PbPd3Se4 (Pmmm)

PbPd3Se4 was built from SnPt3S4 (Pmmm; itself made from PtS by substitution) by replacing Sn by Pb, then replacing Pt by Pd, then replacing S by Se.

The geometry is from LDA (Quantum ESPRESSO, 40 Ry cutoff) under symmetry constraints. Values from the machine-learned potential MACE-MPA-0 follow a separate relaxation.

Computing times, on virtual CPUs of a shared server
Method | k-points | One run
LDA (Quantum ESPRESSO) | 10×11×3 | 2.3 min on 8 CPUs
MACE-MPA-0 | n/a | under 1 s on 1 CPU
One run is the wall time to compute the 8-atom cell from scratch, at fixed geometry with those k-points, plus any analysis of its bands, orbitals and charges, which differs between methods.

A machine-learned potential finds that this structure, once disturbed, distorts and gains at least 71 meV per atom. The density of states is a broadened average over interpolated bands, and can be 20% or more from the value at the Fermi level itself.

The crystal is orthorhombic (Pmmm). Its primitive cell in extended XYZ format, in Å:
8
Lattice="3.7501 0 0 0 3.6289 0 0 0 13.7274" pbc="T T T"
Se 0 0 1.538
Se 0 0 12.189
Se 0 0 9.043
Se 0 0 4.684
Pb 1.875 0 6.864
Pd 1.875 0 0
Pd 0 1.814 10.614
Pd 0 1.814 3.113

Method | Formation energy (eV/atom) | Volume per atom (Å³) | Bulk modulus (GPa) | Density of states at E_F (states/eV per atom)
LDA | −0.178 | 23.35 | n/a | 0.42
MACE-MPA-0 | −0.273 | 25.62 | 58 | n/a

It has no band gap in LDA, and the states at the Fermi level are mainly Se p and Pd d.

At 0 K, MACE-MPA-0 finds it unstable, with imaginary vibration at the zone centre (down to 40i cm⁻¹).